Relaxed structures: Pb2Sn2HgS5

The Sn and Pb atoms of Pb2Sn2HgS5 were arranged in different patterns on the sites that they share. All patterns used one cell of 20 atoms with 8 of these sites, and the atoms and the lattice relaxed.

Pb2Sn2HgS5 (Cm), Cm order with 14% unlike pairs, relaxed in r2SCAN (VASP):
{"group": "Cm", "cell": {"a": 7.345, "b": 4.2, "c": 16.773, "beta": 92.02}, "sites": [["Hg", "2a", 0.335, 0.5, 0.4091], ["Pb", "2a", 0.013, 0, 0.0016], ["Pb", "2a", 0.3997, 0, 0.2086], ["S", "2a", 0.0577, 0, 0.3086], ["S", "2a", 0.1109, 0.5, 0.5097], ["S", "2a", 0.1942, 0.5, 0.1045], ["S", "2a", 0.3401, 0, 0.8982], ["S", "2a", 0.4821, 0.5, 0.7026], ["Sn", "2a", 0.1245, 0.5, 0.7996], ["Sn", "2a", 0.2538, 0, 0.602]]}

Pb2Sn2HgS5 (Cm), Cm order with 14% unlike pairs, relaxed in PBEsol (VASP):
{"group": "Cm", "cell": {"a": 7.16, "b": 4.141, "c": 16.575, "beta": 93.23}, "sites": [["Hg", "2a", 0.1694, 0, 0.5912], ["Pb", "2a", 0.0962, 0.5, 0.7895], ["Pb", "2a", 0.4817, 0.5, 0.998], ["S", "2a", 0.0296, 0, 0.2987], ["S", "2a", 0.165, 0.5, 0.1031], ["S", "2a", 0.3016, 0, 0.8947], ["S", "2a", 0.4046, 0, 0.4921], ["S", "2a", 0.4308, 0.5, 0.6882], ["Sn", "2a", 0.2464, 0.5, 0.3989], ["Sn", "2a", 0.3639, 0, 0.2012]]}

Pb2Sn2HgS5 (Cm), Cm order with 62% unlike pairs, relaxed in r2SCAN (VASP):
{"group": "Cm", "cell": {"a": 34.622, "b": 4.189, "c": 7.264, "beta": 99.12}, "sites": [["Hg", "2a", 0.2976, 0, 0.1325], ["Hg", "2a", 0.2988, 0.5, 0.6266], ["Pb", "2a", 0.0998, 0.5, 0.2348], ["Pb", "2a", 0.2005, 0.5, 0.96], ["Pb", "2a", 0.3958, 0.5, 0.2969], ["Pb", "2a", 0.498, 0, 0.5066], ["S", "2a", 0.041, 0.5, 0.8734], ["S", "2a", 0.0541, 0, 0.3998], ["S", "2a", 0.1437, 0.5, 0.6216], ["S", "2a", 0.1548, 0, 0.149], ["S", "2a", 0.2455, 0.5, 0.3666], ["S", "2a", 0.2502, 0, 0.8564], ["S", "2a", 0.3446, 0, 0.4096], ["S", "2a", 0.3491, 0.5, 0.8991], ["S", "2a", 0.4403, 0, 0.1209], ["S", "2a", 0.4509, 0.5, 0.6473], ["Sn", "2a", 0.0989, 0, 0.7241], ["Sn", "2a", 0.2008, 0, 0.4678], ["Sn", "2a", 0.3948, 0, 0.7996], ["Sn", "2a", 0.4962, 0.5, 0.9845]]}

Pb2Sn2HgS5 (Cm), Cm order with 62% unlike pairs, relaxed in PBEsol (VASP):
{"group": "Cm", "cell": {"a": 33.584, "b": 4.14, "c": 7.159, "beta": 98.97}, "sites": [["Hg", "2a", 0.2977, 0.5, 0.6319], ["Hg", "2a", 0.2979, 0, 0.13], ["Pb", "2a", 0.0989, 0.5, 0.2364], ["Pb", "2a", 0.2008, 0.5, 0.9563], ["Pb", "2a", 0.3953, 0.5, 0.3012], ["Pb", "2a", 0.4967, 0, 0.5138], ["S", "2a", 0.046, 0.5, 0.8744], ["S", "2a", 0.0496, 0, 0.3883], ["S", "2a", 0.1462, 0.5, 0.6156], ["S", "2a", 0.1518, 0, 0.1264], ["S", "2a", 0.2467, 0.5, 0.3532], ["S", "2a", 0.2508, 0, 0.8398], ["S", "2a", 0.3453, 0, 0.4192], ["S", "2a", 0.3486, 0.5, 0.9113], ["S", "2a", 0.4455, 0, 0.127], ["S", "2a", 0.4477, 0.5, 0.656], ["Sn", "2a", 0.0981, 0, 0.7315], ["Sn", "2a", 0.1997, 0, 0.4604], ["Sn", "2a", 0.3954, 0, 0.7988], ["Sn", "2a", 0.497, 0.5, 0.0056]]}

Pb2Sn2HgS5 (Cm), Cm order with 50% unlike pairs, relaxed in r2SCAN (VASP):
{"group": "Cm", "cell": {"a": 34.216, "b": 4.198, "c": 7.328, "beta": 100.12}, "sites": [["Hg", "2a", 0.296, 0, 0.1267], ["Hg", "2a", 0.2975, 0.5, 0.6261], ["Pb", "2a", 0.0989, 0.5, 0.2504], ["Pb", "2a", 0.0995, 0, 0.7429], ["Pb", "2a", 0.3952, 0.5, 0.301], ["Pb", "2a", 0.4961, 0.5, 0.025], ["S", "2a", 0.0449, 0.5, 0.8708], ["S", "2a", 0.0504, 0, 0.3868], ["S", "2a", 0.1497, 0.5, 0.6266], ["S", "2a", 0.1521, 0, 0.1294], ["S", "2a", 0.247, 0.5, 0.3524], ["S", "2a", 0.2471, 0, 0.8489], ["S", "2a", 0.3452, 0, 0.4017], ["S", "2a", 0.3494, 0.5, 0.8948], ["S", "2a", 0.4422, 0, 0.1183], ["S", "2a", 0.4508, 0.5, 0.6402], ["Sn", "2a", 0.2003, 0.5, 0.9513], ["Sn", "2a", 0.2009, 0, 0.4497], ["Sn", "2a", 0.3951, 0, 0.7961], ["Sn", "2a", 0.4975, 0, 0.5379]]}

Pb2Sn2HgS5 (Cm), Cm order with 50% unlike pairs, relaxed in PBEsol (VASP):
{"group": "Cm", "cell": {"a": 33.546, "b": 4.141, "c": 7.166, "beta": 99.14}, "sites": [["Hg", "2a", 0.2026, 0, 0.374], ["Hg", "2a", 0.2036, 0.5, 0.87], ["Pb", "2a", 0.0037, 0, 0.9797], ["Pb", "2a", 0.1058, 0, 0.6981], ["Pb", "2a", 0.4002, 0.5, 0.2578], ["Pb", "2a", 0.4011, 0, 0.7559], ["S", "2a", 0.0516, 0, 0.356], ["S", "2a", 0.0561, 0.5, 0.8663], ["S", "2a", 0.1518, 0, 0.0934], ["S", "2a", 0.1554, 0.5, 0.5818], ["S", "2a", 0.2517, 0.5, 0.1593], ["S", "2a", 0.2524, 0, 0.6583], ["S", "2a", 0.3483, 0.5, 0.8781], ["S", "2a", 0.3488, 0, 0.3821], ["S", "2a", 0.4521, 0.5, 0.6135], ["S", "2a", 0.4535, 0, 0.1292], ["Sn", "2a", 0.0033, 0.5, 0.4752], ["Sn", "2a", 0.1048, 0.5, 0.2011], ["Sn", "2a", 0.2988, 0, 0.0466], ["Sn", "2a", 0.2989, 0.5, 0.5462]]}

Pb2Sn2HgS5 (Cm), Cm order with 38% unlike pairs, relaxed in r2SCAN (VASP):
{"group": "Cm", "cell": {"a": 34.146, "b": 4.199, "c": 7.325, "beta": 100.08}, "sites": [["Hg", "2a", 0.2002, 0.5, 0.8702], ["Hg", "2a", 0.2008, 0, 0.369], ["Pb", "2a", 0.0042, 0, 0.9818], ["Pb", "2a", 0.3001, 0.5, 0.5352], ["Pb", "2a", 0.3009, 0, 0.036], ["Pb", "2a", 0.4021, 0, 0.759], ["S", "2a", 0.0519, 0, 0.3688], ["S", "2a", 0.0558, 0.5, 0.8779], ["S", "2a", 0.1502, 0.5, 0.5963], ["S", "2a", 0.1502, 0, 0.0964], ["S", "2a", 0.2504, 0.5, 0.142], ["S", "2a", 0.2508, 0, 0.6425], ["S", "2a", 0.3507, 0.5, 0.8762], ["S", "2a", 0.3547, 0, 0.3827], ["S", "2a", 0.4511, 0.5, 0.6109], ["S", "2a", 0.4553, 0, 0.1431], ["Sn", "2a", 0.0033, 0.5, 0.4734], ["Sn", "2a", 0.1035, 0, 0.6938], ["Sn", "2a", 0.1045, 0.5, 0.1967], ["Sn", "2a", 0.4035, 0.5, 0.271]]}

Pb2Sn2HgS5 (Cm), Cm order with 38% unlike pairs, relaxed in PBEsol (VASP):
{"group": "Cm", "cell": {"a": 33.525, "b": 4.141, "c": 7.159, "beta": 99.08}, "sites": [["Hg", "2a", 0.2004, 0.5, 0.8686], ["Hg", "2a", 0.2006, 0, 0.3686], ["Pb", "2a", 0.004, 0, 0.9821], ["Pb", "2a", 0.2994, 0, 0.0404], ["Pb", "2a", 0.3, 0.5, 0.5408], ["Pb", "2a", 0.4027, 0, 0.7604], ["S", "2a", 0.0536, 0, 0.3638], ["S", "2a", 0.0555, 0.5, 0.8613], ["S", "2a", 0.1509, 0, 0.0845], ["S", "2a", 0.1514, 0.5, 0.5827], ["S", "2a", 0.2489, 0.5, 0.1558], ["S", "2a", 0.2496, 0, 0.6541], ["S", "2a", 0.3518, 0.5, 0.8897], ["S", "2a", 0.3534, 0, 0.3853], ["S", "2a", 0.4531, 0.5, 0.6132], ["S", "2a", 0.4537, 0, 0.1369], ["Sn", "2a", 0.0041, 0.5, 0.4804], ["Sn", "2a", 0.1044, 0.5, 0.1958], ["Sn", "2a", 0.1045, 0, 0.6957], ["Sn", "2a", 0.4024, 0.5, 0.2625]]}
